Crystal record: LiCrGeO4 (Pnma)

The starting structure is that of LiInSiO4 (Pnma), with In replaced by Cr, and Si replaced by Ge.

Method
VASP relaxed the atoms and the lattice in PBE+U, with PBE PAW potentials (Li_sv, O, Cr_pv, Ge_d), a 520 eV cutoff, Gaussian smearing of 0.05 eV, U = 3.7 eV on Cr d and 2×4×5 k-points along the computed cell's own vectors. r2SCAN was run once at that geometry, with no U, from the same starting spins. Its potential for Cr has the 3p shell in the core. The spins are collinear and spin–orbit coupling is left out, so no moment has an orbital part. An atom's moment is the part within a sphere round it, so the atoms' moments needn't add up to the cell's. In a test, such moments on V to Ni lay typically 0.2 to 0.4 μB from measured ordered moments. In a test, a search of spin orders like the one below ended with antiparallel spins for three in four known antiferromagnets, and with parallel ones for seven in eight ferromagnets.

Computing times, on virtual CPUs of a shared Intel Xeon server
Method | k-points | Work | Runs | Total CPU time
PBE+U (VASP) | 2×4×5 | 1 cell of 28 atoms, relaxed | 4 | 1.8 h
r2SCAN (VASP) | 2×4×5 | 1 cell of 28 atoms, fixed geometry | 1 | 66 min
A total includes any relaxation, mostly from another method's geometry, and further runs for band edges, spin states, other properties or references, whose cells and meshes can differ.

The PBE+U formation energy is against the pure elements, each relaxed by the same method but with no U on Cr. It includes the fitted corrections of Wang et al. (2021) that the Materials Project uses: −0.687 eV for each O and −1.999 eV for each Cr. In a test on known compounds, such values lay typically 0.05 eV per atom from measured enthalpies, and over 0.18 in one case of ten. It doesn't show whether the crystal is stable against other compounds.

Results
Net spin moment of the 28-atom cell: PBE+U gives 12.00 μB, r2SCAN gives 12.00 μB
Formation energy: PBE+U gives −2.281 eV/atom
Volume: PBE+U gives 10.61 Å³ per atom

In PBE+U the state given has parallel spins, and a gap at the computed k-points. Its spins started with sizes of 4 μB on Cr. The crystal was first relaxed from a start with parallel spins, and two other patterns of signs were then tried at that geometry. The first state is the one given. The nearest other had antiparallel spins that cancel, and lay within 1 meV per atom of Cr of it, above or below. So small a difference leaves the true order open. The relaxation kept the symmetry of the atoms and their starting spins. Any distortions of under 0.02 Å were then averaged out.

Structure
The crystal is orthorhombic (Pnma). Its 28-atom cell in JSON:
{"lattice_angstrom": [[10.4047, 0.0, 0.0], [0.0, 5.7919, 0.0], [0.0, 0.0, 4.9312]], "species": ["Li", "Li", "Li", "Li", "O", "O", "O", "O", "O", "O", "O", "O", "O", "O", "O", "O", "O", "O", "O", "O", "Cr", "Cr", "Cr", "Cr", "Ge", "Ge", "Ge", "Ge"], "fractional": [[0.0, 0.0, 0.0], [0.5, 0.0, 0.5], [0.0, 0.5, 0.0], [0.5, 0.5, 0.5], [0.3248, 0.5218, 0.7744], [0.6752, 0.4782, 0.2256], [0.8248, 0.5218, 0.7256], [0.3248, 0.9782, 0.7744], [0.1752, 0.0218, 0.2744], [0.0965, 0.25, 0.8093], [0.1752, 0.4782, 0.2744], [0.6752, 0.0218, 0.2256], [0.9035, 0.75, 0.1907], [0.5965, 0.25, 0.6907], [0.0631, 0.75, 0.6929], [0.4035, 0.75, 0.3093], [0.5631, 0.75, 0.8071], [0.4369, 0.25, 0.1929], [0.9369, 0.25, 0.3071], [0.8248, 0.9782, 0.7256], [0.7337, 0.75, 0.9957], [0.2337, 0.75, 0.5043], [0.2663, 0.25, 0.0043], [0.7663, 0.25, 0.4957], [0.9086, 0.75, 0.5445], [0.4086, 0.75, 0.9555], [0.0914, 0.25, 0.4555], [0.5914, 0.25, 0.0445]]}

Spin moments in μB, in the same order of atoms:
PBE+U: 0.00 0.00 0.00 0.00 −0.03 −0.03 −0.03 −0.03 −0.03 −0.01 −0.03 −0.03 −0.01 −0.01 −0.01 −0.01 −0.01 −0.01 −0.01 −0.03 2.95 2.95 2.95 2.95 0.01 0.01 0.01 0.01
r2SCAN: 0.00 0.00 0.00 0.00 −0.01 −0.01 −0.01 −0.01 −0.01 0.00 −0.01 −0.01 0.00 0.00 0.00 0.00 0.00 0.00 0.00 −0.01 2.90 2.90 2.90 2.90 0.02 0.02 0.02 0.02